Relaxed structures: HgZnS2

In HgZnS2, every Zn atom was replaced by Be, Cd or Pb. Each began in the structure of HgZnS2, and the atoms and the lattice relaxed within its symmetry.

HgZnS2 (Cm), relaxed in r2SCAN (our DFT code):
{"group": "Cm", "cell": {"a": 13.211, "b": 3.96, "c": 6.979, "beta": 99.41}, "sites": [["Hg", "2a", 0.2425, 0, 0.7291], ["Hg", "2a", 0.4997, 0.5, 0.002], ["S", "2a", 0.1701, 0.5, 0.5184], ["S", "2a", 0.1965, 0, 0.0706], ["S", "2a", 0.4277, 0.5, 0.319], ["S", "2a", 0.4383, 0, 0.7819], ["Zn", "2a", 0.2482, 0.5, 0.2411], ["Zn", "2a", 0.4914, 0, 0.4805]]}

HgZnS2 (Cm), relaxed in BEEF-vdW (VASP):
{"group": "Cm", "cell": {"a": 13.452, "b": 4.034, "c": 7.117, "beta": 99.35}, "sites": [["Hg", "2a", 0.2419, 0, 0.7295], ["Hg", "2a", 0.4995, 0.5, 0.0009], ["S", "2a", 0.1698, 0.5, 0.5175], ["S", "2a", 0.197, 0, 0.0724], ["S", "2a", 0.4278, 0.5, 0.3196], ["S", "2a", 0.4383, 0, 0.7805], ["Zn", "2a", 0.2486, 0.5, 0.2418], ["Zn", "2a", 0.4915, 0, 0.4804]]}

HgZnS2 (Cm), relaxed in r2SCAN+rVV10 (our DFT code):
{"group": "Cm", "cell": {"a": 13.146, "b": 3.938, "c": 6.951, "beta": 99.39}, "sites": [["Hg", "2a", 0.2426, 0, 0.7285], ["Hg", "2a", 0.4997, 0.5, 0.0035], ["S", "2a", 0.17, 0.5, 0.5176], ["S", "2a", 0.1966, 0, 0.0697], ["S", "2a", 0.4275, 0.5, 0.3197], ["S", "2a", 0.4386, 0, 0.7825], ["Zn", "2a", 0.248, 0.5, 0.2403], ["Zn", "2a", 0.4913, 0, 0.4809]]}

HgZnS2 (Cm), relaxed in LDA (SIESTA):
{"group": "Cm", "cell": {"a": 13.056, "b": 3.907, "c": 6.885, "beta": 99.22}, "sites": [["Hg", "2a", 0.0014, 0, 0.0017], ["Hg", "2a", 0.2425, 0, 0.7273], ["S", "2a", 0.1696, 0.5, 0.5197], ["S", "2a", 0.1967, 0, 0.0693], ["S", "2a", 0.4277, 0.5, 0.318], ["S", "2a", 0.4376, 0, 0.7844], ["Zn", "2a", 0.2482, 0.5, 0.2414], ["Zn", "2a", 0.4904, 0, 0.4808]]}

HgBeS2 (Cm), relaxed in r2SCAN (our DFT code):
{"group": "Cm", "cell": {"a": 12.43, "b": 3.705, "c": 6.78, "beta": 98.12}, "sites": [["Be", "2a", 0.2502, 0.5, 0.2476], ["Be", "2a", 0.4895, 0, 0.477], ["Hg", "2a", 0.2385, 0, 0.7273], ["Hg", "2a", 0.4999, 0.5, 0.0141], ["S", "2a", 0.1601, 0.5, 0.4902], ["S", "2a", 0.2087, 0, 0.0891], ["S", "2a", 0.4224, 0.5, 0.3358], ["S", "2a", 0.445, 0, 0.7614]]}

HgBeS2 (Cm), relaxed in PBEsol (our DFT code):
{"group": "Cm", "cell": {"a": 12.357, "b": 3.683, "c": 6.703, "beta": 98.16}, "sites": [["Be", "2a", 0.2501, 0.5, 0.2474], ["Be", "2a", 0.489, 0, 0.476], ["Hg", "2a", 0.0011, 0, 0.0137], ["Hg", "2a", 0.239, 0, 0.7265], ["S", "2a", 0.1598, 0.5, 0.491], ["S", "2a", 0.2086, 0, 0.0895], ["S", "2a", 0.4223, 0.5, 0.336], ["S", "2a", 0.4445, 0, 0.7624]]}

HgBeS2 (Cm), relaxed in BEEF-vdW (VASP):
{"group": "Cm", "cell": {"a": 12.554, "b": 3.737, "c": 6.887, "beta": 97.87}, "sites": [["Be", "2a", 0.2505, 0.5, 0.2498], ["Be", "2a", 0.4891, 0, 0.4754], ["Hg", "2a", 0.0002, 0, 0.0136], ["Hg", "2a", 0.2379, 0, 0.728], ["S", "2a", 0.1586, 0.5, 0.4872], ["S", "2a", 0.2106, 0, 0.0937], ["S", "2a", 0.4217, 0.5, 0.3376], ["S", "2a", 0.4456, 0, 0.7574]]}

HgBeS2 (Cm), relaxed in r2SCAN+rVV10 (our DFT code):
{"group": "Cm", "cell": {"a": 12.372, "b": 3.683, "c": 6.765, "beta": 98.1}, "sites": [["Be", "2a", 0.2501, 0.5, 0.2469], ["Be", "2a", 0.4895, 0, 0.4771], ["Hg", "2a", 0.2384, 0, 0.7274], ["Hg", "2a", 0.4995, 0.5, 0.0152], ["S", "2a", 0.1601, 0.5, 0.4895], ["S", "2a", 0.2089, 0, 0.0884], ["S", "2a", 0.4223, 0.5, 0.3365], ["S", "2a", 0.4454, 0, 0.7618]]}

HgCdS2 (Cm), relaxed in BEEF-vdW (VASP):
{"group": "Cm", "cell": {"a": 14.113, "b": 4.259, "c": 7.361, "beta": 100.04}, "sites": [["Cd", "2a", 0.0049, 0.5, 0.5145], ["Cd", "2a", 0.254, 0, 0.7642], ["Hg", "2a", 0.004, 0, 0.0107], ["Hg", "2a", 0.255, 0.5, 0.265], ["S", "2a", 0.0663, 0.5, 0.2029], ["S", "2a", 0.0678, 0, 0.6968], ["S", "2a", 0.315, 0.5, 0.9474], ["S", "2a", 0.3189, 0, 0.4559]]}

HgCdS2 (Cm), relaxed in r2SCAN+rVV10 (our DFT code):
{"group": "Cm", "cell": {"a": 13.779, "b": 4.158, "c": 7.179, "beta": 100.09}, "sites": [["Cd", "2a", 0.0046, 0.5, 0.5136], ["Cd", "2a", 0.2542, 0, 0.7649], ["Hg", "2a", 0.0042, 0, 0.0109], ["Hg", "2a", 0.2547, 0.5, 0.2652], ["S", "2a", 0.0665, 0.5, 0.2015], ["S", "2a", 0.0676, 0, 0.6974], ["S", "2a", 0.3158, 0.5, 0.9492], ["S", "2a", 0.3182, 0, 0.4547]]}

HgPbS2 (Cm), unstable to distortion according to a learned potential, relaxed in PBEsol (our DFT code):
{"group": "Cm", "cell": {"a": 12.768, "b": 4.202, "c": 8.602, "beta": 102.59}, "sites": [["Hg", "2a", 0.2392, 0, 0.74], ["Hg", "2a", 0.4897, 0.5, 0.9895], ["Pb", "2a", 0.2324, 0.5, 0.2234], ["Pb", "2a", 0.4724, 0, 0.4926], ["S", "2a", 0.1852, 0.5, 0.5747], ["S", "2a", 0.1986, 0, 0.0194], ["S", "2a", 0.4425, 0, 0.8308], ["S", "2a", 0.4543, 0.5, 0.2722]]}

HgPbS2 (Cm), unstable to distortion according to a learned potential, relaxed in BEEF-vdW (VASP):
{"group": "Cm", "cell": {"a": 13.66, "b": 4.349, "c": 8.718, "beta": 103.32}, "sites": [["Hg", "2a", 0.241, 0, 0.7427], ["Hg", "2a", 0.4885, 0.5, 0.9872], ["Pb", "2a", 0.237, 0.5, 0.2226], ["Pb", "2a", 0.4829, 0, 0.4946], ["S", "2a", 0.1866, 0.5, 0.5721], ["S", "2a", 0.1917, 0, 0.0205], ["S", "2a", 0.4376, 0, 0.8295], ["S", "2a", 0.4489, 0.5, 0.2735]]}

HgPbS2 (Cm), unstable to distortion according to a learned potential, relaxed in r2SCAN+rVV10 (our DFT code):
{"group": "Cm", "cell": {"a": 12.244, "b": 4.168, "c": 8.822, "beta": 101.48}, "sites": [["Hg", "2a", 0.2355, 0, 0.742], ["Hg", "2a", 0.4834, 0.5, 0.9897], ["Pb", "2a", 0.2257, 0.5, 0.2203], ["Pb", "2a", 0.467, 0, 0.4907], ["S", "2a", 0.1877, 0.5, 0.5747], ["S", "2a", 0.2065, 0, 0.0221], ["S", "2a", 0.4496, 0, 0.8291], ["S", "2a", 0.4589, 0.5, 0.274]]}

HgPbS2 (Cm), unstable to distortion according to a learned potential, relaxed in HSE06 (our DFT code):
{"group": "Cm", "cell": {"a": 13.386, "b": 4.241, "c": 8.639, "beta": 104.43}, "sites": [["Hg", "2a", 0.2402, 0, 0.7443], ["Hg", "2a", 0.4901, 0.5, 0.9858], ["Pb", "2a", 0.2402, 0.5, 0.2232], ["Pb", "2a", 0.4788, 0, 0.4901], ["S", "2a", 0.1821, 0.5, 0.5792], ["S", "2a", 0.1932, 0, 0.0204], ["S", "2a", 0.4365, 0, 0.8313], ["S", "2a", 0.4532, 0.5, 0.2683]]}

HgCdS2 (Cm), held on the lattice of HgZnS2, relaxed in r2SCAN (our DFT code):
{"group": "Cm", "cell": {"a": 13.212, "b": 3.96, "c": 6.979, "beta": 99.41}, "sites": [["Cd", "2a", 0.2458, 0.5, 0.1769], ["Cd", "2a", 0.4972, 0, 0.5477], ["Hg", "2a", 0.0061, 0, 0.0663], ["Hg", "2a", 0.2565, 0, 0.6672], ["S", "2a", 0.1753, 0.5, 0.4921], ["S", "2a", 0.1793, 0, 0.9899], ["S", "2a", 0.4242, 0.5, 0.3509], ["S", "2a", 0.4299, 0, 0.8515]]}

HgCdS2 (Cm), held on the lattice of HgZnS2, relaxed in PBEsol (our DFT code):
{"group": "Cm", "cell": {"a": 13.123, "b": 3.937, "c": 6.913, "beta": 99.47}, "sites": [["Cd", "2a", 0.2453, 0.5, 0.1836], ["Cd", "2a", 0.4963, 0, 0.5403], ["Hg", "2a", 0.0039, 0, 0.056], ["Hg", "2a", 0.2546, 0, 0.6748], ["S", "2a", 0.1764, 0.5, 0.4977], ["S", "2a", 0.1811, 0, 0.9961], ["S", "2a", 0.4254, 0.5, 0.347], ["S", "2a", 0.4314, 0, 0.8472]]}

HgCdS2 (Cm), held on the lattice of HgZnS2, relaxed in BEEF-vdW (VASP):
{"group": "Cm", "cell": {"a": 13.453, "b": 4.034, "c": 7.118, "beta": 99.36}, "sites": [["Cd", "2a", 0.2437, 0.5, 0.197], ["Cd", "2a", 0.495, 0, 0.5252], ["Hg", "2a", 0.001, 0, 0.0411], ["Hg", "2a", 0.2527, 0, 0.6896], ["S", "2a", 0.1778, 0.5, 0.5094], ["S", "2a", 0.1834, 0, 0.0105], ["S", "2a", 0.4266, 0.5, 0.3362], ["S", "2a", 0.4339, 0, 0.8335]]}

HgCdS2 (Cm), held on the lattice of HgZnS2, relaxed in r2SCAN+rVV10 (our DFT code):
{"group": "Cm", "cell": {"a": 13.146, "b": 3.938, "c": 6.951, "beta": 99.38}, "sites": [["Cd", "2a", 0.0002, 0.5, 0.5657], ["Cd", "2a", 0.2489, 0.5, 0.1611], ["Hg", "2a", 0.0103, 0, 0.0855], ["Hg", "2a", 0.2587, 0, 0.6516], ["S", "2a", 0.1729, 0.5, 0.4778], ["S", "2a", 0.1752, 0, 0.9758], ["S", "2a", 0.4224, 0.5, 0.3619], ["S", "2a", 0.4257, 0, 0.8632]]}

HgCdS2 (Cm), held on the lattice of HgZnS2, relaxed in HSE06 (our DFT code) (doubtful: this method may have relaxed the cell to another structure than the given one):
{"group": "Cm", "cell": {"a": 13.265, "b": 3.987, "c": 6.976, "beta": 99.6}, "sites": [["Cd", "2a", 0.2451, 0.5, 0.2254], ["Cd", "2a", 0.4951, 0, 0.497], ["Hg", "2a", 0.2464, 0, 0.7237], ["Hg", "2a", 0.4962, 0.5, 0.002], ["S", "2a", 0.1816, 0.5, 0.5361], ["S", "2a", 0.1843, 0, 0.0396], ["S", "2a", 0.4317, 0.5, 0.311], ["S", "2a", 0.4339, 0, 0.8078]]}
